Relaxed structures: InNbO4

Films of InNbO4 with (010) faces were cut to different thicknesses. Each has the bulk's composition, and bare surfaces. The in-plane lattice was held at the bulk's, and all atoms relaxed.

InNbO4 (P2/c), relaxed in r2SCAN+SOC:
{"group": "P2/c", "cell": {"a": 4.858, "b": 5.798, "c": 5.153, "beta": 91.01}, "sites": [["In", "2e", 0, 0.1812, 0.75], ["Nb", "2f", 0.5, 0.3218, 0.25], ["O", "4g", 0.2404, 0.1188, 0.0984], ["O", "4g", 0.2851, 0.3974, 0.5615]]}

The (010) surface of InNbO4 (P2/c), 5.8 Å film, relaxed in HSE06:
12
Lattice="5.1404 -0.0048 0 -0.0897 4.8436 0 0 0 17.4132" pbc="T T F"
O 0.263 1.276 6.478
O 2.218 3.565 6.478
In 3.855 -0.004 7.111
Nb 1.24 2.421 7.543
O 2.743 1.338 8.159
O 4.878 3.499 8.159
O 0.173 1.34 9.254
O 2.308 3.501 9.254
Nb 3.81 2.418 9.87
In 1.285 -0.001 10.302
O 2.833 1.274 10.935
O 4.788 3.563 10.935

The (010) surface of InNbO4 (P2/c), 5.8 Å film, relaxed in PBEsol:
12
Lattice="5.1431 0 0 -0.0852 4.8487 0 0 0 17.4132" pbc="T T F"
O 0.264 1.271 6.468
O 2.222 3.578 6.468
In 3.857 0 7.113
Nb 1.243 2.424 7.545
O 2.749 1.342 8.177
O 4.881 3.507 8.177
O 0.177 1.342 9.236
O 2.309 3.507 9.236
Nb 3.815 2.424 9.869
In 1.286 0 10.3
O 2.836 1.271 10.945
O 4.794 3.578 10.945

The (010) surface of InNbO4 (P2/c), 5.8 Å film, relaxed in r2SCAN:
12
Lattice="5.1535 -0.0005 0 -0.0859 4.8577 0 0 0 17.4132" pbc="T T F"
O 0.256 1.279 6.464
O 2.235 3.579 6.464
In 3.865 0 7.118
Nb 1.245 2.429 7.532
O 2.74 1.335 8.17
O 4.904 3.522 8.17
O 0.164 1.336 9.243
O 2.327 3.522 9.243
Nb 3.822 2.428 9.881
In 1.288 0 10.296
O 2.833 1.278 10.95
O 4.812 3.579 10.95

The (010) surface of InNbO4 (P2/c), 5.8 Å film, relaxed in r2SCAN+SOC:
12
Lattice="5.1532 -0.0004 0 -0.0858 4.8574 0 0 0 17.4132" pbc="T T F"
O 0.256 1.278 6.464
O 2.235 3.579 6.464
In 3.865 0 7.117
Nb 1.245 2.429 7.533
O 2.741 1.336 8.17
O 4.903 3.521 8.17
O 0.164 1.336 9.243
O 2.326 3.521 9.243
Nb 3.822 2.428 9.881
In 1.288 0 10.296
O 2.833 1.278 10.949
O 4.811 3.579 10.949

The (010) surface of InNbO4 (P2/c), 11.6 Å film, relaxed in HSE06:
24
Lattice="5.1404 -0.0048 0 -0.0897 4.8436 0 0 0 23.2095" pbc="T T F"
O 0.283 1.265 6.507
O 2.198 3.576 6.507
In 3.855 -0.004 7.068
Nb 1.24 2.421 7.593
O 2.799 1.36 8.147
O 4.822 3.476 8.147
O 0.259 1.377 9.294
O 2.222 3.464 9.294
Nb 3.81 2.418 9.773
In 1.285 -0.001 10.523
O 3.053 1.165 10.928
O 4.568 3.671 10.928
O 0.483 1.167 12.282
O 1.997 3.674 12.282
In 3.855 -0.004 12.687
Nb 1.24 2.421 13.437
O 2.829 1.375 13.916
O 4.792 3.462 13.916
O 0.229 1.362 15.063
O 2.251 3.479 15.063
Nb 3.81 2.418 15.616
In 1.285 -0.001 16.142
O 2.853 1.263 16.702
O 4.768 3.574 16.702

The (010) surface of InNbO4 (P2/c), 11.6 Å film, relaxed in PBEsol:
24
Lattice="5.1431 0 0 -0.0852 4.8487 0 0 0 23.2095" pbc="T T F"
O 0.281 1.262 6.496
O 2.205 3.586 6.496
In 3.857 0 7.066
Nb 1.243 2.424 7.593
O 2.802 1.361 8.163
O 4.827 3.488 8.163
O 0.265 1.377 9.281
O 2.221 3.472 9.281
Nb 3.815 2.424 9.774
In 1.286 0 10.521
O 3.055 1.168 10.942
O 4.574 3.681 10.942
O 0.484 1.168 12.268
O 2.002 3.681 12.268
In 3.857 0 12.689
Nb 1.243 2.424 13.436
O 2.837 1.377 13.928
O 4.793 3.472 13.928
O 0.231 1.361 15.047
O 2.256 3.488 15.047
Nb 3.815 2.424 15.616
In 1.286 0 16.144
O 2.853 1.262 16.714
O 4.777 3.586 16.714

The (010) surface of InNbO4 (P2/c), 11.6 Å film, relaxed in r2SCAN:
24
Lattice="5.1535 -0.0005 0 -0.0859 4.8577 0 0 0 23.2095" pbc="T T F"
O 0.279 1.267 6.491
O 2.212 3.591 6.491
In 3.865 0 7.065
Nb 1.245 2.429 7.583
O 2.803 1.36 8.153
O 4.841 3.497 8.153
O 0.258 1.374 9.286
O 2.233 3.483 9.286
Nb 3.822 2.428 9.781
In 1.288 0 10.519
O 3.056 1.17 10.943
O 4.588 3.687 10.943
O 0.479 1.17 12.267
O 2.011 3.687 12.267
In 3.865 0 12.69
Nb 1.245 2.429 13.428
O 2.835 1.374 13.924
O 4.81 3.483 13.924
O 0.226 1.36 15.057
O 2.265 3.498 15.057
Nb 3.822 2.428 15.627
In 1.288 0 16.145
O 2.856 1.266 16.719
O 4.788 3.591 16.719

The (010) surface of InNbO4 (P2/c), 11.6 Å film, relaxed in r2SCAN+SOC:
24
Lattice="5.1532 -0.0004 0 -0.0858 4.8574 0 0 0 23.2095" pbc="T T F"
O 0.279 1.266 6.491
O 2.212 3.591 6.491
In 3.865 0 7.065
Nb 1.245 2.429 7.583
O 2.803 1.36 8.153
O 4.841 3.497 8.153
O 0.258 1.375 9.286
O 2.233 3.483 9.286
Nb 3.822 2.428 9.781
In 1.288 0 10.519
O 3.056 1.17 10.943
O 4.588 3.687 10.943
O 0.479 1.17 12.267
O 2.012 3.687 12.267
In 3.865 0 12.69
Nb 1.245 2.429 13.428
O 2.835 1.374 13.923
O 4.809 3.483 13.923
O 0.227 1.36 15.056
O 2.264 3.497 15.056
Nb 3.822 2.428 15.626
In 1.288 0 16.145
O 2.856 1.266 16.718
O 4.788 3.591 16.718

The (010) surface of InNbO4 (P2/c), 17.4 Å film, relaxed in HSE06:
36
Lattice="5.1404 -0.0048 0 -0.0897 4.8436 0 0 0 29.0057" pbc="T T F"
O 0.284 1.264 6.511
O 2.196 3.577 6.511
In 3.855 -0.004 7.068
Nb 1.24 2.421 7.598
O 2.802 1.362 8.147
O 4.819 3.475 8.147
O 0.261 1.377 9.299
O 2.219 3.465 9.299
Nb 3.81 2.418 9.77
In 1.285 -0.001 10.538
O 3.054 1.165 10.926
O 4.567 3.672 10.926
O 0.489 1.165 12.303
O 1.992 3.677 12.303
In 3.855 -0.004 12.669
Nb 1.24 2.421 13.471
O 2.858 1.385 13.908
O 4.763 3.452 13.908
O 0.288 1.387 15.097
O 2.192 3.454 15.097
Nb 3.81 2.418 15.535
In 1.285 -0.001 16.337
O 3.059 1.162 16.703
O 4.562 3.674 16.703
O 0.484 1.167 18.08
O 1.997 3.674 18.08
In 3.855 -0.004 18.468
Nb 1.24 2.421 19.236
O 2.832 1.374 19.706
O 4.789 3.462 19.706
O 0.232 1.364 20.859
O 2.249 3.477 20.859
Nb 3.81 2.418 21.408
In 1.285 -0.001 21.937
O 2.854 1.262 22.495
O 4.767 3.574 22.495

The (010) surface of InNbO4 (P2/c), 17.4 Å film, relaxed in PBEsol:
36
Lattice="5.1431 0 0 -0.0852 4.8487 0 0 0 29.0057" pbc="T T F"
O 0.283 1.262 6.497
O 2.203 3.587 6.497
In 3.857 0 7.064
Nb 1.243 2.424 7.596
O 2.805 1.363 8.16
O 4.824 3.486 8.16
O 0.268 1.376 9.285
O 2.218 3.473 9.285
Nb 3.815 2.424 9.768
In 1.286 0 10.535
O 3.056 1.168 10.937
O 4.574 3.681 10.937
O 0.488 1.166 12.289
O 1.998 3.683 12.289
In 3.857 0 12.668
Nb 1.243 2.424 13.47
O 2.863 1.384 13.919
O 4.766 3.465 13.919
O 0.291 1.384 15.087
O 2.195 3.465 15.087
Nb 3.815 2.424 15.536
In 1.286 0 16.337
O 3.06 1.166 16.717
O 4.57 3.683 16.717
O 0.484 1.168 18.069
O 2.002 3.681 18.069
In 3.857 0 18.471
Nb 1.243 2.424 19.238
O 2.84 1.376 19.721
O 4.79 3.473 19.721
O 0.234 1.363 20.845
O 2.253 3.486 20.845
Nb 3.815 2.424 21.41
In 1.286 0 21.942
O 2.854 1.262 22.508
O 4.775 3.587 22.508

The (010) surface of InNbO4 (P2/c), 17.4 Å film, relaxed in r2SCAN:
36
Lattice="5.1535 -0.0005 0 -0.0859 4.8577 0 0 0 29.0057" pbc="T T F"
O 0.281 1.266 6.491
O 2.21 3.592 6.491
In 3.865 0 7.061
Nb 1.245 2.429 7.584
O 2.806 1.362 8.15
O 4.838 3.495 8.15
O 0.261 1.374 9.288
O 2.23 3.484 9.288
Nb 3.822 2.428 9.775
In 1.288 0 10.531
O 3.057 1.17 10.937
O 4.587 3.687 10.937
O 0.485 1.168 12.286
O 2.005 3.69 12.286
In 3.865 0 12.669
Nb 1.245 2.429 13.461
O 2.864 1.384 13.914
O 4.78 3.473 13.914
O 0.288 1.384 15.092
O 2.203 3.473 15.092
Nb 3.822 2.428 15.544
In 1.288 0 16.336
O 3.062 1.168 16.72
O 4.582 3.689 16.72
O 0.48 1.17 18.069
O 2.011 3.687 18.069
In 3.865 0 18.474
Nb 1.245 2.429 19.231
O 2.838 1.373 19.717
O 4.807 3.483 19.717
O 0.229 1.362 20.856
O 2.262 3.495 20.856
Nb 3.822 2.428 21.421
In 1.288 0 21.944
O 2.858 1.265 22.514
O 4.787 3.592 22.514

The (010) surface of InNbO4 (P2/c), 17.4 Å film, relaxed in r2SCAN+SOC:
36
Lattice="5.1532 -0.0004 0 -0.0858 4.8574 0 0 0 29.0057" pbc="T T F"
O 0.281 1.265 6.492
O 2.21 3.592 6.492
In 3.865 0 7.062
Nb 1.245 2.429 7.585
O 2.806 1.362 8.15
O 4.838 3.495 8.15
O 0.261 1.374 9.289
O 2.23 3.483 9.289
Nb 3.822 2.428 9.775
In 1.288 0 10.532
O 3.057 1.17 10.937
O 4.587 3.687 10.937
O 0.485 1.168 12.286
O 2.006 3.69 12.286
In 3.865 0 12.67
Nb 1.245 2.429 13.461
O 2.864 1.384 13.914
O 4.78 3.473 13.914
O 0.288 1.384 15.092
O 2.203 3.473 15.092
Nb 3.822 2.428 15.544
In 1.288 0 16.336
O 3.062 1.168 16.719
O 4.582 3.689 16.719
O 0.48 1.17 18.068
O 2.011 3.687 18.068
In 3.865 0 18.474
Nb 1.245 2.429 19.231
O 2.838 1.374 19.717
O 4.806 3.483 19.717
O 0.23 1.362 20.856
O 2.261 3.495 20.856
Nb 3.822 2.428 21.421
In 1.288 0 21.944
O 2.857 1.265 22.514
O 4.787 3.592 22.514
